Relaxed structures: LaZr8

Films of LaZr8 with (001) faces were cut to different thicknesses. Each has the bulk's composition, and bare surfaces. The in-plane lattice was held at the bulk's, and all atoms relaxed.

LaZr8 (I4/mmm), relaxed in r2SCAN+SOC:
{"group": "I4/mmm", "cell": {"a": 9.83, "c": 4.531}, "sites": [["La", "2a", 0, 0, 0], ["Zr", "8h", 0.1727, 0.1727, 0.5], ["Zr", "8i", 0, 0.3376, 0]]}

The (001) surface of LaZr8 (I4/mmm), 4.5 Å film, relaxed in r2SCAN:
18
Lattice="9.8279 0 0 0 9.8279 0 0 0 15.2519" pbc="T T F"
La 4.914 4.914 5.938
Zr 4.914 1.544 6.591
Zr 1.544 4.914 6.591
Zr 8.284 4.914 6.591
Zr 4.914 8.284 6.591
Zr 1.608 1.608 6.781
Zr 8.219 1.608 6.781
Zr 1.608 8.219 6.781
Zr 8.219 8.219 6.781
Zr 3.305 3.305 8.471
Zr 6.522 3.305 8.471
Zr 3.305 6.522 8.471
Zr 6.522 6.522 8.471
Zr 3.37 0 8.661
Zr 6.458 0 8.661
Zr 0 3.37 8.661
Zr 0 6.458 8.661
La 0 0 9.314

The (001) surface of LaZr8 (I4/mmm), 4.5 Å film, relaxed in PBEsol:
18
Lattice="9.6231 0 0 0 9.6231 0 0 0 15.2519" pbc="T T F"
La 4.812 4.812 5.974
Zr 4.812 1.52 6.594
Zr 1.52 4.812 6.594
Zr 8.104 4.812 6.594
Zr 4.812 8.104 6.594
Zr 1.579 1.579 6.765
Zr 8.045 1.579 6.765
Zr 1.579 8.045 6.765
Zr 8.045 8.045 6.765
Zr 3.233 3.233 8.487
Zr 6.39 3.233 8.487
Zr 3.233 6.39 8.487
Zr 6.39 6.39 8.487
Zr 3.292 0 8.658
Zr 6.331 0 8.658
Zr 0 3.292 8.658
Zr 0 6.331 8.658
La 0 0 9.278

The (001) surface of LaZr8 (I4/mmm), 4.5 Å film, relaxed in r2SCAN+SOC:
18
Lattice="9.8291 0 0 0 9.8291 0 0 0 15.2519" pbc="T T F"
La 4.915 4.915 5.942
Zr 4.915 1.544 6.592
Zr 1.544 4.915 6.592
Zr 8.285 4.915 6.592
Zr 4.915 8.285 6.592
Zr 1.609 1.609 6.779
Zr 8.22 1.609 6.779
Zr 1.609 8.22 6.779
Zr 8.22 8.22 6.779
Zr 3.305 3.305 8.472
Zr 6.524 3.305 8.472
Zr 3.305 6.524 8.472
Zr 6.524 6.524 8.472
Zr 3.371 0 8.66
Zr 6.458 0 8.66
Zr 0 3.371 8.66
Zr 0 6.458 8.66
La 0 0 9.31

The (001) surface of LaZr8 (I4/mmm), 6.8 Å film, relaxed in r2SCAN:
27
Lattice="9.8279 0 0 0 9.8279 0 0 0 17.5037" pbc="T T F"
La 4.914 4.914 6.018
Zr 4.914 1.575 6.712
Zr 1.72 1.72 6.676
Zr 8.108 1.72 6.676
Zr 1.575 4.914 6.712
Zr 8.252 4.914 6.712
Zr 1.72 8.108 6.676
Zr 8.108 8.108 6.676
Zr 4.914 8.252 6.712
La 0 0 8.752
Zr 3.296 0 8.752
Zr 6.532 0 8.752
Zr 0 3.296 8.752
Zr 3.33 3.33 8.752
Zr 6.498 3.33 8.752
Zr 0 6.532 8.752
Zr 3.33 6.498 8.752
Zr 6.498 6.498 8.752
Zr 4.914 1.575 10.791
Zr 1.72 1.72 10.828
Zr 8.108 1.72 10.828
Zr 1.575 4.914 10.791
Zr 8.252 4.914 10.791
Zr 1.72 8.108 10.828
Zr 8.108 8.108 10.828
Zr 4.914 8.252 10.791
La 4.914 4.914 11.486

The (001) surface of LaZr8 (I4/mmm), 6.8 Å film, relaxed in PBEsol:
27
Lattice="9.6231 0 0 0 9.6231 0 0 0 17.5037" pbc="T T F"
La 4.812 4.812 6.032
Zr 4.812 1.542 6.721
Zr 1.679 1.679 6.691
Zr 7.944 1.679 6.691
Zr 1.542 4.812 6.721
Zr 8.081 4.812 6.721
Zr 1.679 7.944 6.691
Zr 7.944 7.944 6.691
Zr 4.812 8.081 6.721
La 0 0 8.752
Zr 3.215 0 8.752
Zr 6.409 0 8.752
Zr 0 3.215 8.752
Zr 3.283 3.283 8.752
Zr 6.34 3.283 8.752
Zr 3.283 6.34 8.752
Zr 6.34 6.34 8.752
Zr 0 6.409 8.752
Zr 4.812 1.542 10.782
Zr 1.679 1.679 10.813
Zr 7.944 1.679 10.813
Zr 1.542 4.812 10.782
Zr 8.081 4.812 10.782
Zr 1.679 7.944 10.813
Zr 7.944 7.944 10.813
Zr 4.812 8.081 10.782
La 4.812 4.812 11.472

The (001) surface of LaZr8 (I4/mmm), 6.8 Å film, relaxed in r2SCAN+SOC:
27
Lattice="9.8291 0 0 0 9.8291 0 0 0 17.5037" pbc="T T F"
La 4.915 4.915 6.026
Zr 4.915 1.573 6.712
Zr 1.716 1.716 6.673
Zr 8.113 1.716 6.673
Zr 1.573 4.915 6.712
Zr 8.256 4.915 6.712
Zr 1.716 8.113 6.673
Zr 8.113 8.113 6.673
Zr 4.915 8.256 6.712
La 0 0 8.752
Zr 3.293 0 8.752
Zr 6.536 0 8.752
Zr 0 3.293 8.752
Zr 3.325 3.325 8.752
Zr 6.504 3.325 8.752
Zr 0 6.536 8.752
Zr 3.325 6.504 8.752
Zr 6.504 6.504 8.752
Zr 4.915 1.573 10.792
Zr 1.716 1.716 10.831
Zr 8.113 1.716 10.831
Zr 1.573 4.915 10.792
Zr 8.256 4.915 10.792
Zr 1.716 8.113 10.831
Zr 8.113 8.113 10.831
Zr 4.915 8.256 10.792
La 4.915 4.915 11.478

The (001) surface of LaZr8 (I4/mmm), 9.0 Å film, relaxed in r2SCAN:
36
Lattice="9.8279 0 0 0 9.8279 0 0 0 19.7556" pbc="T T F"
La 4.914 4.914 6.011
Zr 1.656 1.656 6.622
Zr 8.172 1.656 6.622
Zr 1.656 8.172 6.622
Zr 8.172 8.172 6.622
Zr 4.914 1.497 6.711
Zr 1.497 4.914 6.711
Zr 8.331 4.914 6.711
Zr 4.914 8.331 6.711
Zr 3.258 3.258 8.577
Zr 6.57 3.258 8.577
Zr 3.258 6.57 8.577
Zr 6.57 6.57 8.577
Zr 3.232 0 8.786
Zr 6.596 0 8.786
Zr 0 3.232 8.786
Zr 0 6.596 8.786
La 0 0 8.856
La 4.914 4.914 10.899
Zr 4.914 1.682 10.97
Zr 1.682 4.914 10.97
Zr 8.146 4.914 10.97
Zr 4.914 8.146 10.97
Zr 1.656 1.656 11.179
Zr 8.172 1.656 11.179
Zr 1.656 8.172 11.179
Zr 8.172 8.172 11.179
Zr 3.417 0 13.045
Zr 6.411 0 13.045
Zr 0 3.417 13.045
Zr 0 6.411 13.045
Zr 3.258 3.258 13.134
Zr 6.57 3.258 13.134
Zr 3.258 6.57 13.134
Zr 6.57 6.57 13.134
La 0 0 13.745

The (001) surface of LaZr8 (I4/mmm), 9.0 Å film, relaxed in PBEsol:
36
Lattice="9.6231 0 0 0 9.6231 0 0 0 19.7556" pbc="T T F"
La 4.812 4.812 6.048
Zr 1.616 1.616 6.633
Zr 8.007 1.616 6.633
Zr 1.616 8.007 6.633
Zr 8.007 8.007 6.633
Zr 4.812 1.489 6.689
Zr 1.489 4.812 6.689
Zr 8.134 4.812 6.689
Zr 4.812 8.134 6.689
Zr 3.186 3.186 8.607
Zr 6.437 3.186 8.607
Zr 3.186 6.437 8.607
Zr 6.437 6.437 8.607
Zr 3.184 0 8.788
Zr 6.439 0 8.788
Zr 0 3.184 8.788
Zr 0 6.439 8.788
La 0 0 8.871
La 4.812 4.812 10.885
Zr 4.812 1.627 10.968
Zr 1.627 4.812 10.968
Zr 7.996 4.812 10.968
Zr 4.812 7.996 10.968
Zr 1.626 1.626 11.148
Zr 7.998 1.626 11.148
Zr 1.626 7.998 11.148
Zr 7.998 7.998 11.148
Zr 3.322 0 13.067
Zr 6.301 0 13.067
Zr 3.195 3.195 13.122
Zr 6.428 3.195 13.122
Zr 0 3.322 13.067
Zr 0 6.301 13.067
Zr 3.195 6.428 13.122
Zr 6.428 6.428 13.122
La 0 0 13.708

The (001) surface of LaZr8 (I4/mmm), 9.0 Å film, relaxed in r2SCAN+SOC:
36
Lattice="9.8291 0 0 0 9.8291 0 0 0 19.7556" pbc="T T F"
La 4.915 4.915 6.015
Zr 1.657 1.657 6.624
Zr 8.172 1.657 6.624
Zr 1.657 8.172 6.624
Zr 8.172 8.172 6.624
Zr 4.915 1.499 6.711
Zr 1.499 4.915 6.711
Zr 8.331 4.915 6.711
Zr 4.915 8.331 6.711
Zr 3.259 3.259 8.58
Zr 6.57 3.259 8.58
Zr 3.259 6.57 8.58
Zr 6.57 6.57 8.58
Zr 3.233 0 8.786
Zr 6.596 0 8.786
Zr 0 3.233 8.786
Zr 0 6.596 8.786
La 0 0 8.859
La 4.915 4.915 10.897
Zr 4.915 1.682 10.969
Zr 1.682 4.915 10.969
Zr 8.147 4.915 10.969
Zr 4.915 8.147 10.969
Zr 1.655 1.655 11.175
Zr 8.174 1.655 11.175
Zr 1.655 8.174 11.175
Zr 8.174 8.174 11.175
Zr 3.416 0 13.044
Zr 6.413 0 13.044
Zr 0 3.416 13.044
Zr 0 6.413 13.044
Zr 3.257 3.257 13.132
Zr 6.572 3.257 13.132
Zr 3.257 6.572 13.132
Zr 6.572 6.572 13.132
La 0 0 13.741
